Relaxed structures: Ir3Se8

In Ir3Se8, every Ir atom was replaced by Rh or Ta. Each began in the structure of Ir3Se8, and the atoms and the lattice relaxed within its symmetry.

Ir3Se8 (R-3), relaxed in PBEsol (VASP):
{"group": "R-3", "cell": {"a": 8.459, "c": 10.222}, "sites": [["Ir", "9e", 0, 0.5, 0], ["Se", "6c", 0, 0, 0.3742], ["Se", "18f", 0.0083, 0.253, 0.8768]]}

Rh3Se8 (R-3), relaxed in PBEsol (VASP):
{"group": "R-3", "cell": {"a": 8.462, "c": 10.137}, "sites": [["Rh", "9e", 0, 0.5, 0], ["Se", "6c", 0, 0, 0.3768], ["Se", "18f", 0.011, 0.2546, 0.876]]}

Ta3Se8 (R-3), held on the lattice of Ir3Se8, relaxed in PBEsol (VASP):
{"group": "R-3", "cell": {"a": 8.459, "c": 10.222}, "sites": [["Se", "6c", 0, 0, 0.3615], ["Se", "18f", 0.001, 0.7573, 0.1164], ["Ta", "9e", 0, 0.5, 0]]}
